Cr5Mn (C2/m)

The starting structure is a calculated one from the Alexandria database (agm003203665).

Structure relaxed by PBEsol in our DFT code. Also run on that structure: the hybrid HSE06 (our DFT code) and r2SCAN (VASP). Relaxed separately: the machine-learned potential PET-OMat-S.

Computing times, on virtual CPUs of a shared AMD EPYC server
Method | k-points | One run
PBEsol (our DFT code) | 13×13×7 | 63 s on 1 CPU
r2SCAN (VASP) | 13×13×7 | not given
HSE06 (our DFT code) | 12×12×7 | 56 s on 8 CPUs
HISS (our DFT code) | 12×12×7 | 59 s on 8 CPUs
PET-OMat-S | n/a | under 1 s on 1 CPU
One run is the wall time to compute the 6-atom cell from scratch, at fixed geometry with those k-points, plus any analysis of its bands, orbitals and charges, which differs between methods.

The properties listed below are for a state with no moment on Cr or Mn. The formation energy's elemental references include antiferromagnetic fcc Mn. HSE06 tends to make a metal's bands too wide and its moments too large, so a GGA is often nearer to measurement. The density of states is a broadened average over interpolated bands, and can be 20% or more from the value at the Fermi level itself.

The crystal is monoclinic, C2/m (No. 12), with a = 8.859 Å, b = 2.804 Å, c = 5.609 Å, β = 108.4°. Its sites are Cr 2a (0, 0, 0), 4i (0.331, 0, 0.666), 4i (0.334, 0, 0.167); Mn 2c (0, 0, 1/2).

Property | Method and value
Formation energy (eV/atom) | PBEsol gives 0.010, PET-OMat-S gives 0.007
Volume per atom (Å³) | PBEsol gives 11.01, PET-OMat-S gives 11.49
Bulk modulus (GPa) | PBEsol gives 287, PET-OMat-S gives 176
Density of states at E_F (states/eV per atom) | PBEsol gives 0.99, HSE06 gives 0.54, r2SCAN gives 0.88
Shear modulus (GPa) | PBEsol gives 133, PET-OMat-S gives 114
Debye temperature from elasticity (K) | PBEsol gives 612, PET-OMat-S gives 566
Highest phonon at Γ (cm⁻¹) | PBEsol gives 347, PET-OMat-S gives 329

It has no band gap in PBEsol, and the states at the Fermi level are mainly Cr d and Mn d. It has none in HSE06 or HISS either.

At 0 K, PBEsol finds no imaginary vibration at the zone centre.